Crystal record: YC6 (Pm-3m)

This crystal was derived from YB6 (Pm-3m) by replacing B by C.

Method
VASP relaxed the cell in r2SCAN, with PBE PAW potentials (C, Y_sv), a 520 eV cutoff, Gaussian smearing of 0.1 eV. A copy was also relaxed with PBEsol (VASP), the machine-learned potential PET-OMat-S and LDA (Quantum ESPRESSO).

Computing times, on virtual CPUs of a shared server
Method | k-points | One run
r2SCAN (VASP) | 9×9×9 | not given
r2SCAN (GPAW) | 9×9×9 | 81 s on 2 CPUs
PBEsol (VASP) | 9×9×9 | not given
LDA (Quantum ESPRESSO) | 9×9×9 | not given
SCAN (GPAW) | 9×9×9 | 2.7 min on 2 CPUs
PET-OMat-S | n/a | under 1 s on 1 CPU
One run is the wall time to compute the 7-atom cell from scratch, at fixed geometry with those k-points, plus any analysis of its bands, orbitals and charges, which differs between methods.

A machine-learned potential finds that this structure, once disturbed, distorts and gains at least 1460 meV per atom. The density of states is a broadened average over interpolated bands, and can be 20% or more from the value at the Fermi level itself. The formation energy's elemental references include diamond-cubic C.

Structure
The crystal is cubic, Pm-3m (No. 221), with a = 4.060 Å. Its sites are C 6f (0.161, 1/2, 1/2); Y 1a (0, 0, 0).

Stability
At 0 K, PBEsol finds it unstable, with imaginary vibration at the zone centre (down to 755i cm⁻¹). In r2SCAN it is unstable against its elements.

Properties
Property | r2SCAN | PBEsol | PET-OMat-S | LDA
Formation energy (eV/atom) | 2.074 | 2.003 | 1.933 | 2.024
Volume per atom (Å³) | 9.56 | 8.89 | 9.39 | 8.60
Density of states at E_F (states/eV per atom) | 0.29 | 0.21 | n/a | 0.24
Highest phonon at Γ (cm⁻¹) | n/a | 1567 | 1519 | n/a

It has no band gap in r2SCAN, and the states at the Fermi level are mainly C s, C p and Y d.